Crystal record: TaMoAsBi (Imm2)

This crystal was modelled from TaMoAsP (Imm2; itself made from TaP by substitution) by replacing P by Bi.

How was it computed?
We optimised the atoms and lattice with plane-wave r2SCAN in VASP, keeping the symmetry. We then ran LDA (GPAW) on the result. For comparison we relaxed it with PBEsol (VASP) and the machine-learned potential PET-OMAD-S.

Computing times, on virtual CPUs of a shared AMD EPYC server
Method | k-points | One run
r2SCAN (VASP) | 12×12×12 | not given
r2SCAN (GPAW) | 12×12×12 | 15 min on 8 CPUs
PBEsol (VASP) | 12×12×12 | not given
LDA (GPAW) | 12×12×12 | 13 min on 2 CPUs
LAK (VASP) | 12×12×12 | not given
PET-OMAD-S | n/a | under 1 s on 1 CPU
PBEsol+DMFT (w2dynamics) | 12×12×12 | not given
One run is the wall time to compute the 4-atom cell from scratch, at fixed geometry with those k-points, plus any analysis of its bands, orbitals and charges, which differs between methods. DMFT's k-points and times are for primitive cells, which can have fewer atoms, and one run covers its bands and all the iterations of its loop.

The cell's proportions changed by 23% as it relaxed. A machine-learned potential finds that this structure, once disturbed, distorts and gains at least 18 meV per atom. The Fermi velocity is from interpolated bands, which at times puts it 10 to 20% too low. The density of states is a broadened average over interpolated bands, and can be 20% or more from the value at the Fermi level itself.

Where are the atoms?
The crystal is orthorhombic (Imm2). Its primitive cell in POSCAR format:
TaMoAsBi
1.0
3.1929 0 0
0 0 -4.0057
-1.5965 6.757 2.0028
Bi As Mo Ta
1 1 1 1
Direct
0.8375 0.8375 0.675
0.0798 0.5798 0.1595
0.5471 0.0471 0.0943
0.2036 0.2036 0.4073

What does the calculation predict?
Method | Formation energy (eV/atom) | Volume per atom (Å³) | Density of states at E_F (states/eV per atom) | Mean Fermi velocity (10⁵ m/s)
r2SCAN | 0.165 | 21.61 | 0.66 | 3.9
PBEsol | 0.166 | 20.54 | 0.84 | 3.3
PET-OMAD-S | 0.135 | 19.40 | n/a | n/a
LDA | n/a | n/a | 0.74 | 3.5

It has no band gap in r2SCAN, and the states at the Fermi level are mainly Mo d and Ta d. Dynamical mean-field theory (PBEsol+DMFT in w2dynamics; U = 3.2 eV and J = 0.53 eV on Mo d; a static U of 2 eV on As p) describes the paramagnet at 600 K. Such results depend on U and J, and some true Mott insulators stay metals. The paramagnet is a Fermi liquid. It has a mass enhancement of 1.1 and no large unscreened d moment.

What is known of its stability?
At 0 K, PET-OMAD-S finds it unstable against strain. In r2SCAN it is unstable against its elements.